K2MgCoF6 (P4/mmm)

The starting structure is that of K2MgCuF6 (P4/mmm), with Cu replaced by Co.

VASP relaxed the atoms and the lattice in PBE+U, with PBE PAW potentials (F, Mg, K_sv, Co), a 520 eV cutoff, Gaussian smearing of 0.05 eV, U = 3.32 eV on Co d and 4×4×3 k-points along the computed cell's own vectors. r2SCAN was run once at that geometry, with no U, from the same starting spins. The spins are collinear and spin–orbit coupling is left out, so no moment has an orbital part. An atom's moment is the part within a sphere round it, so the atoms' moments needn't add up to the cell's. In a test, such moments on V to Ni lay typically 0.2 to 0.4 μB from measured ordered moments. In a test, a search of spin orders like the one below ended with antiparallel spins for three in four known antiferromagnets, and with parallel ones for seven in eight ferromagnets.

Computing times, on virtual CPUs of a shared server
Method | k-points | Work | Runs | Total CPU time
PBE+U (VASP) | 4×4×3 | 1 cell of 20 atoms, relaxed | 9 | 2.1 h
r2SCAN (VASP) | 4×4×3 | 1 cell of 20 atoms, fixed geometry | 1 | 40 min
A total includes any relaxation, mostly from another method's geometry, and further runs for band edges, spin states, other properties or references, whose cells and meshes can differ.

The PBE+U formation energy is against the pure elements, each relaxed by the same method but with no U on Co. It includes the fitted corrections of Wang et al. (2021) that the Materials Project uses: −0.462 eV for each F and −1.638 eV for each Co. In a test on known compounds, such values lay typically 0.05 eV per atom from measured enthalpies, and over 0.18 in one case of ten. It doesn't show whether the crystal is stable against other compounds.

The crystal is tetragonal (P4/mmm). Its 20-atom cell in POSCAR format:
K2MgCoF6
1.0
-4.0523 -4.0523 0
-4.0523 4.0523 0
0 0 -8.2708
F Mg K Co
12 2 4 2
Direct
0 0 0.7438
0 0 0.2562
0.75 0.25 0
0.75 0.25 0.5
0.75 0.75 0
0.75 0.75 0.5
0.5 0.5 0.7438
0.5 0.5 0.2562
0.25 0.75 0
0.25 0.75 0.5
0.25 0.25 0
0.25 0.25 0.5
0 0 0.5
0.5 0.5 0.5
0.5 0 0.7459
0.5 0 0.2541
0 0.5 0.7459
0 0.5 0.2541
0 0 0
0.5 0.5 0

Spin moments in μB, in the same order of atoms:
PBE+U: 0.02 0.02 0.00 0.00 0.00 0.00 −0.02 −0.02 0.00 0.00 0.00 0.00 0.00 0.00 0.00 0.00 0.00 0.00 2.76 −2.76
r2SCAN: 0.02 0.02 0.00 0.00 0.00 0.00 −0.02 −0.02 0.00 0.00 0.00 0.00 0.00 0.00 0.00 0.00 0.00 0.00 2.72 −2.72

Property | Method and value
Net spin moment of the 20-atom cell | PBE+U gives 0.00 μB, r2SCAN gives 0.00 μB
Formation energy | PBE+U gives −3.109 eV/atom
Volume | PBE+U gives 13.58 Å³ per atom

In PBE+U the state given has antiparallel spins that cancel, and a gap at the computed k-points. Its spins started with sizes of 4 μB on Co. The cell was doubled to hold this order. The crystal was first relaxed from a start with parallel spins, and two other patterns of signs were then tried at that geometry. The lower lay 46 meV per atom of Co below the first state, so it was relaxed in its turn and is the one given. The first had parallel spins, with a net moment of 6.00 μB for this cell. An order that wasn't tried may lie lower. The relaxation kept the symmetry of the atoms and their starting spins. Any distortions of under 0.02 Å were then averaged out.